Relaxed structures: RuCo3CuAl3

In RuCo3CuAl3, one Al atom in 12 (next to 8 Al, 4 Co, 1 Cu and 1 Ru) was replaced by Zn or Ga. All runs used one cell of 32 atoms, in which the atoms and the lattice relaxed.

RuCo3CuAl3 (P4mm), spin-polarized, relaxed in r2SCAN+rVV10:
{"group": "P4mm", "cell": {"a": 2.995, "c": 10.906}, "sites": [["Al", "1a", 0, 0, 0.2264], ["Al", "1b", 0.5, 0.5, 0.3793], ["Al", "1b", 0.5, 0.5, 0.6342], ["Co", "1a", 0, 0, 0.769], ["Co", "1b", 0.5, 0.5, 0.1185], ["Co", "1b", 0.5, 0.5, 0.8762], ["Cu", "1a", 0, 0, 0.9963], ["Ru", "1a", 0, 0, 0.4999]]}

Zn substituting for Al (next to 8 Al, 4 Co, 1 Cu and 1 Ru) in RuCo3CuAl3 (P4mm), 1 in 12, spin-polarized, relaxed in r2SCAN:
{"group": "I4mm", "cell": {"a": 5.998, "c": 21.895}, "sites": [["Al", "2a", 0, 0, 0.8855], ["Al", "4b", 0, 0.5, 0.3873], ["Al", "8c", 0.2451, 0.2451, 0.3106], ["Al", "8c", 0.2463, 0.2463, 0.683], ["Co", "2a", 0, 0, 0.1157], ["Co", "2a", 0, 0, 0.6151], ["Co", "4b", 0, 0.5, 0.1156], ["Co", "8c", 0.2483, 0.2483, 0.9415], ["Co", "8c", 0.2491, 0.2491, 0.0618], ["Cu", "2a", 0, 0, 0.0016], ["Cu", "2a", 0, 0, 0.5011], ["Cu", "4b", 0, 0.5, 0.0019], ["Ru", "2a", 0, 0, 0.2463], ["Ru", "2a", 0, 0, 0.7525], ["Ru", "4b", 0, 0.5, 0.2503], ["Zn", "2a", 0, 0, 0.3847]]}

Zn substituting for Al (next to 8 Al, 4 Co, 1 Cu and 1 Ru) in RuCo3CuAl3 (P4mm), 1 in 12, spin-polarized, relaxed in PBEsol:
{"group": "I4mm", "cell": {"a": 5.959, "c": 21.729}, "sites": [["Al", "2a", 0, 0, 0.8865], ["Al", "4b", 0, 0.5, 0.3884], ["Al", "8c", 0.2452, 0.2452, 0.3109], ["Al", "8c", 0.2472, 0.2472, 0.6818], ["Co", "2a", 0, 0, 0.1156], ["Co", "2a", 0, 0, 0.6154], ["Co", "4b", 0, 0.5, 0.1159], ["Co", "8c", 0.2484, 0.2484, 0.9408], ["Co", "8c", 0.2495, 0.2495, 0.0616], ["Cu", "2a", 0, 0, 0.0026], ["Cu", "2a", 0, 0, 0.5022], ["Cu", "4b", 0, 0.5, 0.0031], ["Ru", "2a", 0, 0, 0.2461], ["Ru", "2a", 0, 0, 0.7518], ["Ru", "4b", 0, 0.5, 0.2498], ["Zn", "2a", 0, 0, 0.3852]]}

Zn substituting for Al (next to 8 Al, 4 Co, 1 Cu and 1 Ru) in RuCo3CuAl3 (P4mm), 1 in 12, spin-polarized, relaxed in r2SCAN+rVV10:
{"group": "I4mm", "cell": {"a": 5.981, "c": 21.843}, "sites": [["Al", "2a", 0, 0, 0.8856], ["Al", "4b", 0, 0.5, 0.3874], ["Al", "8c", 0.2451, 0.2451, 0.3107], ["Al", "8c", 0.2463, 0.2463, 0.6828], ["Co", "2a", 0, 0, 0.1156], ["Co", "2a", 0, 0, 0.615], ["Co", "4b", 0, 0.5, 0.1156], ["Co", "8c", 0.2485, 0.2485, 0.9416], ["Co", "8c", 0.2491, 0.2491, 0.0616], ["Cu", "2a", 0, 0, 0.0016], ["Cu", "2a", 0, 0, 0.5012], ["Cu", "4b", 0, 0.5, 0.002], ["Ru", "2a", 0, 0, 0.2462], ["Ru", "2a", 0, 0, 0.7524], ["Ru", "4b", 0, 0.5, 0.2502], ["Zn", "2a", 0, 0, 0.3847]]}

Ga substituting for Al (next to 8 Al, 4 Co, 1 Cu and 1 Ru) in RuCo3CuAl3 (P4mm), 1 in 12, spin-polarized, relaxed in r2SCAN:
{"group": "I4mm", "cell": {"a": 6.01, "c": 21.846}, "sites": [["Al", "2a", 0, 0, 0.8864], ["Al", "4b", 0, 0.5, 0.3867], ["Al", "8c", 0.2491, 0.2491, 0.6831], ["Al", "8c", 0.2491, 0.2491, 0.3103], ["Co", "2a", 0, 0, 0.1158], ["Co", "2a", 0, 0, 0.6153], ["Co", "4b", 0, 0.5, 0.1156], ["Co", "8c", 0.2494, 0.2494, 0.062], ["Co", "8c", 0.2496, 0.2496, 0.9405], ["Cu", "2a", 0, 0, 0.0015], ["Cu", "2a", 0, 0, 0.5021], ["Cu", "4b", 0, 0.5, 0.0017], ["Ga", "2a", 0, 0, 0.3862], ["Ru", "2a", 0, 0, 0.2489], ["Ru", "2a", 0, 0, 0.7505], ["Ru", "4b", 0, 0.5, 0.2506]]}

Ga substituting for Al (next to 8 Al, 4 Co, 1 Cu and 1 Ru) in RuCo3CuAl3 (P4mm), 1 in 12, spin-polarized, relaxed in PBEsol:
{"group": "I4mm", "cell": {"a": 5.971, "c": 21.698}, "sites": [["Al", "2a", 0, 0, 0.8873], ["Al", "4b", 0, 0.5, 0.3877], ["Al", "8c", 0.2489, 0.2489, 0.3105], ["Al", "8c", 0.2492, 0.2492, 0.6818], ["Co", "2a", 0, 0, 0.116], ["Co", "2a", 0, 0, 0.6158], ["Co", "4b", 0, 0.5, 0.116], ["Co", "8c", 0.2496, 0.2496, 0.0617], ["Co", "8c", 0.2497, 0.2497, 0.9399], ["Cu", "2a", 0, 0, 0.0028], ["Cu", "2a", 0, 0, 0.5033], ["Cu", "4b", 0, 0.5, 0.003], ["Ga", "2a", 0, 0, 0.3871], ["Ru", "2a", 0, 0, 0.2484], ["Ru", "2a", 0, 0, 0.75], ["Ru", "4b", 0, 0.5, 0.2501]]}

Ga substituting for Al (next to 8 Al, 4 Co, 1 Cu and 1 Ru) in RuCo3CuAl3 (P4mm), 1 in 12, spin-polarized, relaxed in r2SCAN+rVV10:
{"group": "I4mm", "cell": {"a": 5.993, "c": 21.794}, "sites": [["Al", "2a", 0, 0, 0.8865], ["Al", "4b", 0, 0.5, 0.3868], ["Al", "8c", 0.2491, 0.2491, 0.3104], ["Al", "8c", 0.2491, 0.2491, 0.6829], ["Co", "2a", 0, 0, 0.1157], ["Co", "2a", 0, 0, 0.6153], ["Co", "4b", 0, 0.5, 0.1156], ["Co", "8c", 0.2494, 0.2494, 0.0619], ["Co", "8c", 0.2497, 0.2497, 0.9407], ["Cu", "2a", 0, 0, 0.0016], ["Cu", "2a", 0, 0, 0.5022], ["Cu", "4b", 0, 0.5, 0.0018], ["Ga", "2a", 0, 0, 0.3862], ["Ru", "2a", 0, 0, 0.2488], ["Ru", "2a", 0, 0, 0.7504], ["Ru", "4b", 0, 0.5, 0.2505]]}
